Relaxed structures: ZnV2O6

In ZnV2O6, one V atom in 8 was replaced by Mg, Cu or Te. All runs used one cell of 36 atoms, in which the atoms and the lattice relaxed.

ZnV2O6 (C2), relaxed in PBEsol:
{"group": "C2", "cell": {"a": 9.893, "b": 3.606, "c": 6.735, "beta": 95.35}, "sites": [["O", "4c", 0.0838, 0.0052, 0.7763], ["O", "4c", 0.1443, 0.4999, 0.1314], ["O", "4c", 0.2428, 0.502, 0.6045], ["V", "4c", 0.2333, 0.0011, 0.6841], ["Zn", "2a", 0, 0.1917, 0]]}

Mg substituting for V in ZnV2O6 (C2), 1 in 8, spin-polarized, relaxed in PBEsol:
36
Lattice="0.0094 7.1548 0.0656 1.7033 3.5209 -6.6231 -9.7347 -0.0261 -1.3142" pbc="T T T"
Zn -8.019 7.663 -7.703
Zn -3.146 5.941 -7.249
O -6.907 5.314 -7.067
O -7.055 9.212 -6.96
O -2.189 3.335 -6.191
O -1.985 7.128 -6.148
O -4.444 5.504 -5.885
O -4.517 9.061 -5.77
V -6.058 5.527 -5.57
V -6.12 9.116 -5.472
O 0.364 3.539 -5.354
O -6.528 7.264 -5.296
O -6.451 3.71 -5.194
O 0.491 7.042 -5.105
V -1.217 3.46 -4.866
V -1.125 7.059 -4.745
O -1.448 5.257 -4.312
O -1.305 8.839 -4.2
O -6.443 1.784 -3.673
O -6.425 5.54 -3.689
Mg -6.667 3.668 -3.115
V -6.83 7.218 -3.111
O -1.858 3.461 -2.955
O -1.828 7.038 -2.887
O -8.456 7.182 -2.768
V -2.022 1.672 -2.395
V -2.026 5.238 -2.408
O -3.611 5.288 -1.959
O -3.608 1.712 -1.884
O -8.191 3.39 -1.85
O -6.019 7.149 -1.662
O -5.761 3.933 -1.41
Zn -9.632 0.292 -1.312
O -1.034 1.648 -1.083
O -1.042 5.181 -1.067
Zn -5.021 5.703 -0.692

Te substituting for V in ZnV2O6 (C2), 1 in 8, spin-polarized, relaxed in PBEsol:
36
Lattice="-0.0643 7.3063 -0.046 1.5701 3.681 -6.6013 -9.8378 0.0971 -1.4693" pbc="T T T"
O -7.146 5.585 -6.952
O -6.968 9.156 -6.994
Zn 1.512 8.185 -6.61
O -2.222 3.643 -6.283
O -2.15 7.338 -6.31
O -4.606 5.589 -6.051
O -4.511 9.242 -5.86
V -6.205 5.581 -5.611
V -6.126 9.202 -5.566
O 0.328 3.706 -5.387
O 0.35 7.423 -5.29
O -6.366 3.743 -5.109
O -6.376 7.393 -5.053
V -1.274 3.682 -4.936
V -1.262 7.354 -4.915
O -1.451 5.525 -4.433
O -1.517 9.181 -4.445
O -7.062 5.625 -3.805
O -6.61 1.869 -3.604
V -7.085 7.396 -3.193
O -1.946 3.7 -3.071
Te -7.048 3.763 -3.078
O -1.965 7.362 -3.087
O -8.69 7.554 -2.811
O -8.85 3.538 -2.704
V -2.182 1.884 -2.565
V -2.112 5.529 -2.579
O -3.801 1.892 -2.184
O -3.704 5.548 -2.152
O -6.178 7.211 -1.827
O -5.981 4.005 -1.535
O -1.328 1.862 -1.157
O -1.165 5.53 -1.219
Zn -4.909 2.511 -0.753
Zn -5.011 5.966 -0.814
Zn -0.087 0.853 -0.08
